MgSnGe2O4 (I4mm)

The starting structure is that of SnO (Cmce), with 1/2 of the Sn replaced by Ge and 1/4 of the Sn replaced by Mg in one ordered arrangement.

The geometry is from rev-vdW-DF2 (VASP, 520 eV cutoff) under symmetry constraints. Single-point runs followed with the hybrid r2SCAN0 (VASP), r2SCAN (VASP) and all-electron LDA (FLEUR).

Computing times, on virtual CPUs of a shared server
Method | k-points | One run
rev-vdW-DF2 (VASP) | 7×7×7 | not given
LDA (FLEUR) | 7×7×7 | 7.9 min on 4 CPUs
r2SCAN (VASP) | 7×7×7 | not given
r2SCAN0 (VASP) | 4×4×4 | not given
One run is the wall time to compute the 8-atom cell from scratch, at fixed geometry with those k-points, plus any analysis of its bands, orbitals and charges, which differs between methods.

A machine-learned potential finds that this structure, once disturbed, distorts and gains at least 63 meV per atom.

The crystal is tetragonal, I4mm (No. 107), with a = 3.731 Å, c = 17.810 Å. Its sites are O 4b (0, 1/2, 0.1215), 4b (0, 1/2, 0.3769); Mg 2a (0, 0, 0.4119); Ge 2a (0, 0, 0.5706), 2a (0, 0, 0.8264); Sn 2a (0, 0, 0.1944). Mg has 4 O at 1.97 Å; Sn has 4 O at 2.27 Å; Ge has 4 O at 2.07 Å.

Property | Method and value
Band gap (eV) | rev-vdW-DF2 gives 0.91, r2SCAN0 gives 2.51, r2SCAN gives 1.12, LDA gives 0.88
Formation energy (eV/atom) | rev-vdW-DF2 gives −1.609
Volume per atom (Å³) | rev-vdW-DF2 gives 15.49
Harmonic-mean electron mass (m_e) | r2SCAN gives 0.600, LDA gives 0.632
Harmonic-mean hole mass (m_e) | r2SCAN gives 0.87, LDA gives 0.86

In rev-vdW-DF2 the gap is indirect; the valence edge is mainly O p and Ge s.